Relaxed structures: Cd18TeSe17

A second Te atom was put on Se sites at different distances from the first, in Te-doped CdSe. All runs used one cell of 36 atoms, in which the atoms and the lattice relaxed.

Cd18TeSe17 (R3m), relaxed in r2SCAN:
{"group": "R3m", "cell": {"a": 13.068, "c": 21.32}, "sites": [["Cd", "3a", 0, 0, 0.0551], ["Cd", "3a", 0, 0, 0.3891], ["Cd", "3a", 0, 0, 0.7298], ["Cd", "9b", 0.2174, 0.4348, 0.2194], ["Cd", "9b", 0.2216, 0.1108, 0.2218], ["Cd", "9b", 0.2217, 0.4433, 0.557], ["Cd", "18c", 0.0003, 0.3325, 0.7219], ["Se", "3a", 0, 0, 0.2635], ["Se", "3a", 0, 0, 0.9301], ["Se", "9b", 0.221, 0.442, 0.4322], ["Se", "9b", 0.2216, 0.4431, 0.095], ["Se", "9b", 0.2221, 0.1111, 0.0966], ["Se", "18c", 0.002, 0.3339, 0.9303], ["Te", "3a", 0, 0, 0.598]]}

Cd18TeSe17 (R3m), relaxed in PBE:
{"group": "R3m", "cell": {"a": 13.196, "c": 21.548}, "sites": [["Cd", "3a", 0, 0, 0.0551], ["Cd", "3a", 0, 0, 0.3891], ["Cd", "3a", 0, 0, 0.7293], ["Cd", "9b", 0.2175, 0.4351, 0.2196], ["Cd", "9b", 0.2217, 0.1109, 0.2219], ["Cd", "9b", 0.2217, 0.4435, 0.5567], ["Cd", "18c", 0.0004, 0.3328, 0.7219], ["Se", "3a", 0, 0, 0.2636], ["Se", "3a", 0, 0, 0.9302], ["Se", "9b", 0.2211, 0.4422, 0.432], ["Se", "9b", 0.2216, 0.4432, 0.0952], ["Se", "9b", 0.2221, 0.111, 0.0967], ["Se", "18c", 0.0019, 0.3337, 0.9304], ["Te", "3a", 0, 0, 0.5979]]}

Cd9TeSe8 (Cm), close pair, relaxed in r2SCAN:
{"group": "Cm", "cell": {"a": 16.156, "b": 13.12, "c": 10.403, "beta": 105.37}, "sites": [["Cd", "2a", 0.0567, 0.5, 0.4444], ["Cd", "2a", 0.1122, 0.5, 0.0556], ["Cd", "2a", 0.223, 0, 0.7615], ["Cd", "2a", 0.2773, 0, 0.386], ["Cd", "2a", 0.3855, 0.5, 0.1127], ["Cd", "2a", 0.4459, 0.5, 0.7231], ["Cd", "4b", 0.0551, 0.1673, 0.4467], ["Cd", "4b", 0.1042, 0.1657, 0.0632], ["Cd", "4b", 0.2228, 0.3403, 0.7692], ["Cd", "4b", 0.2781, 0.3331, 0.3872], ["Cd", "4b", 0.3947, 0.1657, 0.1186], ["Cd", "4b", 0.4451, 0.1674, 0.7231], ["Se", "2a", 0.0091, 0, 0.9874], ["Se", "2a", 0.0678, 0, 0.5936], ["Se", "2a", 0.1817, 0.5, 0.3188], ["Se", "2a", 0.2356, 0.5, 0.9292], ["Se", "2a", 0.351, 0, 0.6473], ["Se", "2a", 0.4049, 0, 0.2679], ["Se", "4b", 0.0143, 0.3351, 0.9863], ["Se", "4b", 0.069, 0.3346, 0.5954], ["Se", "4b", 0.1805, 0.1668, 0.3234], ["Se", "4b", 0.3495, 0.3343, 0.6497], ["Se", "4b", 0.404, 0.3338, 0.2654], ["Te", "4b", 0.2349, 0.1681, 0.9306]]}

Cd9TeSe8 (Cm), close pair, relaxed in PBE:
{"group": "Cm", "cell": {"a": 16.324, "b": 13.247, "c": 10.51, "beta": 105.4}, "sites": [["Cd", "2a", 0.0565, 0.5, 0.4445], ["Cd", "2a", 0.1122, 0.5, 0.0557], ["Cd", "2a", 0.2227, 0, 0.762], ["Cd", "2a", 0.2774, 0, 0.3863], ["Cd", "2a", 0.3861, 0.5, 0.1123], ["Cd", "2a", 0.4456, 0.5, 0.7227], ["Cd", "4b", 0.0552, 0.1671, 0.4463], ["Cd", "4b", 0.1046, 0.1658, 0.0627], ["Cd", "4b", 0.2226, 0.3401, 0.7698], ["Cd", "4b", 0.2781, 0.3333, 0.3874], ["Cd", "4b", 0.3947, 0.1658, 0.1185], ["Cd", "4b", 0.445, 0.1674, 0.7229], ["Se", "2a", 0.0096, 0, 0.9871], ["Se", "2a", 0.0678, 0, 0.5937], ["Se", "2a", 0.1814, 0.5, 0.319], ["Se", "2a", 0.2358, 0.5, 0.9295], ["Se", "2a", 0.3506, 0, 0.6477], ["Se", "2a", 0.4048, 0, 0.2677], ["Se", "4b", 0.0144, 0.3349, 0.9863], ["Se", "4b", 0.069, 0.3344, 0.5955], ["Se", "4b", 0.1805, 0.1668, 0.323], ["Se", "4b", 0.3492, 0.3342, 0.65], ["Se", "4b", 0.4039, 0.3339, 0.2653], ["Te", "4b", 0.2352, 0.168, 0.9306]]}

Cd9TeSe8 (Cm), middle pair, relaxed in r2SCAN:
{"group": "Cm", "cell": {"a": 16.152, "b": 13.117, "c": 10.405, "beta": 105.36}, "sites": [["Cd", "2a", 0.0571, 0, 0.958], ["Cd", "2a", 0.1176, 0, 0.55], ["Cd", "2a", 0.2294, 0.5, 0.27], ["Cd", "2a", 0.2788, 0.5, 0.8862], ["Cd", "2a", 0.3906, 0, 0.6098], ["Cd", "2a", 0.4376, 0, 0.2153], ["Cd", "4b", 0.0557, 0.3339, 0.9463], ["Cd", "4b", 0.1095, 0.3254, 0.5622], ["Cd", "4b", 0.2231, 0.1678, 0.2761], ["Cd", "4b", 0.2771, 0.1649, 0.8896], ["Cd", "4b", 0.3824, 0.3265, 0.6085], ["Cd", "4b", 0.4464, 0.3317, 0.2228], ["Se", "2a", 0.1533, 0.5, 0.0098], ["Se", "2a", 0.2664, 0, 0.7365], ["Se", "2a", 0.3171, 0, 0.3475], ["Se", "2a", 0.4287, 0.5, 0.0737], ["Se", "4b", 0.0988, 0.1663, 0.4007], ["Se", "4b", 0.1527, 0.1676, 0.0153], ["Se", "4b", 0.2618, 0.3308, 0.7394], ["Se", "4b", 0.321, 0.3313, 0.3451], ["Se", "4b", 0.4293, 0.1672, 0.0677], ["Se", "4b", 0.4844, 0.1664, 0.6839], ["Te", "2a", 0.0983, 0.5, 0.4027], ["Te", "2a", 0.4857, 0.5, 0.681]]}

Cd9TeSe8 (Cm), middle pair, relaxed in PBE:
{"group": "Cm", "cell": {"a": 16.321, "b": 13.245, "c": 10.511, "beta": 105.4}, "sites": [["Cd", "2a", 0.0572, 0, 0.9574], ["Cd", "2a", 0.1174, 0, 0.55], ["Cd", "2a", 0.2288, 0.5, 0.2705], ["Cd", "2a", 0.2786, 0.5, 0.8867], ["Cd", "2a", 0.3906, 0, 0.61], ["Cd", "2a", 0.4376, 0, 0.2155], ["Cd", "4b", 0.0556, 0.3338, 0.9462], ["Cd", "4b", 0.1098, 0.3257, 0.562], ["Cd", "4b", 0.2229, 0.1678, 0.2761], ["Cd", "4b", 0.2772, 0.1652, 0.8894], ["Cd", "4b", 0.3829, 0.3267, 0.6087], ["Cd", "4b", 0.446, 0.3319, 0.2229], ["Se", "2a", 0.1532, 0.5, 0.0101], ["Se", "2a", 0.2663, 0, 0.7365], ["Se", "2a", 0.3172, 0, 0.3476], ["Se", "2a", 0.429, 0.5, 0.0734], ["Se", "4b", 0.0986, 0.1663, 0.4007], ["Se", "4b", 0.1528, 0.1675, 0.0152], ["Se", "4b", 0.262, 0.331, 0.7391], ["Se", "4b", 0.3208, 0.3314, 0.3452], ["Se", "4b", 0.4294, 0.1672, 0.0679], ["Se", "4b", 0.4846, 0.1664, 0.6836], ["Te", "2a", 0.0979, 0.5, 0.4027], ["Te", "2a", 0.4859, 0.5, 0.6809]]}

Cd9TeSe8 (R3m), far pair, relaxed in r2SCAN:
{"group": "R3m", "cell": {"a": 13.116, "c": 21.407}, "sites": [["Cd", "3a", 0, 0, 0.0624], ["Cd", "3a", 0, 0, 0.3886], ["Cd", "3a", 0, 0, 0.73], ["Cd", "9b", 0.2167, 0.4335, 0.5542], ["Cd", "9b", 0.2177, 0.4355, 0.2189], ["Cd", "9b", 0.222, 0.444, 0.8898], ["Cd", "18c", 0.0011, 0.3336, 0.7216], ["Se", "3a", 0, 0, 0.2633], ["Se", "9b", 0.2204, 0.4409, 0.4303], ["Se", "9b", 0.2211, 0.4423, 0.7652], ["Se", "9b", 0.2216, 0.4432, 0.0947], ["Se", "18c", 0.0006, 0.3318, 0.2638], ["Te", "3a", 0, 0, 0.5979], ["Te", "3a", 0, 0, 0.931]]}

Cd9TeSe8 (R3m), far pair, relaxed in PBE:
{"group": "R3m", "cell": {"a": 13.244, "c": 21.632}, "sites": [["Cd", "3a", 0, 0, 0.062], ["Cd", "3a", 0, 0, 0.3886], ["Cd", "3a", 0, 0, 0.7295], ["Cd", "9b", 0.2169, 0.4339, 0.5541], ["Cd", "9b", 0.2178, 0.4355, 0.2193], ["Cd", "9b", 0.222, 0.444, 0.8897], ["Cd", "18c", 0.0009, 0.3337, 0.7216], ["Se", "3a", 0, 0, 0.2634], ["Se", "9b", 0.2205, 0.4411, 0.4303], ["Se", "9b", 0.2212, 0.4424, 0.7651], ["Se", "9b", 0.2216, 0.4433, 0.095], ["Se", "18c", 0.0004, 0.3318, 0.2638], ["Te", "3a", 0, 0, 0.5978], ["Te", "3a", 0, 0, 0.9309]]}
